Relaxed structures: Sn2Si4C5Ge

The amount of Bi in Sn2Si4C5Ge was varied, by putting it in place of one Si atom (site 4 of 4) in cells of 48 and 12 atoms. In each cell the atoms and the lattice relaxed.

Bi substituting for Si (site 4 of 4) in Sn2Si4C5Ge (P3m1), 6.25% Bi, relaxed in r2SCAN (VASP):
{"group": "P3m1", "cell": {"a": 6.785, "c": 17.037}, "sites": [["Bi", "1a", 0, 0, 0.0175], ["C", "1a", 0, 0, 0.201], ["C", "1a", 0, 0, 0.5271], ["C", "1c", "2/3", "1/3", 0.0588], ["C", "1c", "2/3", "1/3", 0.3831], ["C", "1c", "2/3", "1/3", 0.7068], ["C", "3d", 0.1659, 0.3317, 0.3829], ["C", "3d", 0.1692, 0.3384, 0.7026], ["C", "3d", 0.1892, 0.3784, 0.0627], ["C", "3d", 0.5005, 0.001, 0.2062], ["C", "3d", 0.5007, 0.0014, 0.5254], ["Ge", "1a", 0, 0, 0.8623], ["Ge", "3d", 0.0005, 0.5003, 0.8844], ["Si", "1c", "2/3", "1/3", 0.1719], ["Si", "1c", "2/3", "1/3", 0.4919], ["Si", "1c", "2/3", "1/3", 0.8174], ["Si", "3d", 0.0112, 0.5056, 0.0269], ["Si", "3d", 0.1658, 0.3316, 0.4923], ["Si", "3d", 0.1715, 0.343, 0.1719], ["Si", "3d", 0.1737, 0.3473, 0.8119], ["Sn", "1a", 0, 0, 0.3324], ["Sn", "1a", 0, 0, 0.6579], ["Sn", "3d", 0.5002, 0.0004, 0.3355], ["Sn", "3d", 0.5009, 0.0018, 0.6547]]}

Bi substituting for Si (site 4 of 4) in Sn2Si4C5Ge (P3m1), 6.25% Bi, relaxed in PBEsol (GPAW):
{"group": "P3m1", "cell": {"a": 6.754, "c": 17.072}, "sites": [["Bi", "1a", 0, 0, 0.016], ["C", "1a", 0, 0, 0.2019], ["C", "1a", 0, 0, 0.5269], ["C", "1c", "2/3", "1/3", 0.06], ["C", "1c", "2/3", "1/3", 0.3827], ["C", "1c", "2/3", "1/3", 0.7054], ["C", "3d", 0.1658, 0.3317, 0.3826], ["C", "3d", 0.1696, 0.3391, 0.7011], ["C", "3d", 0.1873, 0.3746, 0.0636], ["C", "3d", 0.5005, 0.0011, 0.2067], ["C", "3d", 0.5007, 0.0013, 0.5247], ["Ge", "1a", 0, 0, 0.86], ["Ge", "3d", 0.5007, 0.0014, 0.8869], ["Si", "1c", "2/3", "1/3", 0.1734], ["Si", "1c", "2/3", "1/3", 0.4916], ["Si", "1c", "2/3", "1/3", 0.8158], ["Si", "3d", 0.0082, 0.5041, 0.0293], ["Si", "3d", 0.1657, 0.3315, 0.4922], ["Si", "3d", 0.1705, 0.341, 0.1732], ["Si", "3d", 0.1772, 0.3543, 0.8104], ["Sn", "1a", 0, 0, 0.3324], ["Sn", "1a", 0, 0, 0.6571], ["Sn", "3d", 0.5001, 0.0003, 0.3353], ["Sn", "3d", 0.501, 0.0019, 0.6529]]}

Bi substituting for Si (site 4 of 4) in Sn2Si4C5Ge (P3m1), 25% Bi, relaxed in r2SCAN (VASP):
12
Lattice="3.3734 0 0 -1.6867 -2.9215 0 0 0 -19.7289" pbc="T T T"
Ge 0 0 -16.533
Si 0 -1.948 -15.046
C 0 -1.948 -13.201
Sn 0 0 -12.356
C 0 0 -10.15
Si 0 -1.948 -9.569
C 0 -1.948 -7.714
Sn 0 0 -6.875
C 0 0 -4.672
Si 0 -1.948 -4.098
C 0 -1.948 -2.25
Bi 0 0 -1.113

Bi substituting for Si (site 4 of 4) in Sn2Si4C5Ge (P3m1), 25% Bi, relaxed in PBEsol (GPAW):
12
Lattice="3.3586 0 0 -1.6793 -2.9086 0 0 0 -19.6253" pbc="T T T"
Ge 0 0 -16.513
Si 0 -1.939 -14.993
C 0 -1.939 -13.141
Sn 0 0 -12.297
C 0 0 -10.101
Si 0 -1.939 -9.526
C 0 -1.939 -7.663
Sn 0 0 -6.825
C 0 0 -4.631
Si 0 -1.939 -4.064
C 0 -1.939 -2.207
Bi 0 0 -1.072
